Relaxed structures: GaS

Sheets with different numbers of (0001) layers were taken from layered GaS, stacked as in the bulk. Each sheet stands free in vacuum, and its atoms and in-plane lattice relaxed.

A sheet of GaS (P63/mmc), 1 layer, relaxed in PBE+D3(BJ) (GPAW):
4
Lattice="3.6057 0 0 -1.8029 3.1226 0 0 0 17.6563" pbc="T T F"
S 1.803 1.041 6.493
Ga 0 2.082 7.599
Ga 0 2.082 10.058
S 1.803 1.041 11.164

A sheet of GaS (P63/mmc), 2 layers, relaxed in PBE+D3(BJ) (GPAW):
8
Lattice="3.6052 0 0 -1.8026 3.1222 0 0 0 25.383" pbc="T T F"
S 1.803 1.041 6.476
Ga 0 2.081 7.582
Ga 0 2.081 10.04
S 1.803 1.041 11.142
S 0 2.081 14.241
Ga 1.803 1.041 15.343
Ga 1.803 1.041 17.801
S 0 2.081 18.907

A sheet of GaS (P63/mmc), 3 layers, relaxed in PBE+D3(BJ) (GPAW):
12
Lattice="3.6053 0 0 -1.8027 3.1223 0 0 0 33.1097" pbc="T T F"
S 1.803 1.041 6.46
Ga 0 2.082 7.566
Ga 0 2.082 10.024
S 1.803 1.041 11.127
S 0 2.082 14.225
Ga 1.803 1.041 15.326
Ga 1.803 1.041 17.783
S 0 2.082 18.885
S 1.803 1.041 21.983
Ga 0 2.082 23.085
Ga 0 2.082 25.543
S 1.803 1.041 26.649

A sheet of GaS (P63/mmc), 4 layers, relaxed in PBE+D3(BJ) (GPAW):
16
Lattice="3.6052 0 0 -1.8026 3.1222 0 0 0 40.8365" pbc="T T F"
S 1.803 1.041 6.447
Ga 0 2.081 7.553
Ga 0 2.081 10.011
S 1.803 1.041 11.113
S 0 2.081 14.211
Ga 1.803 1.041 15.312
Ga 1.803 1.041 17.769
S 0 2.081 18.871
S 1.803 1.041 21.965
Ga 0 2.081 23.067
Ga 0 2.081 25.524
S 1.803 1.041 26.626
S 0 2.081 29.724
Ga 1.803 1.041 30.826
Ga 1.803 1.041 33.284
S 0 2.081 34.39
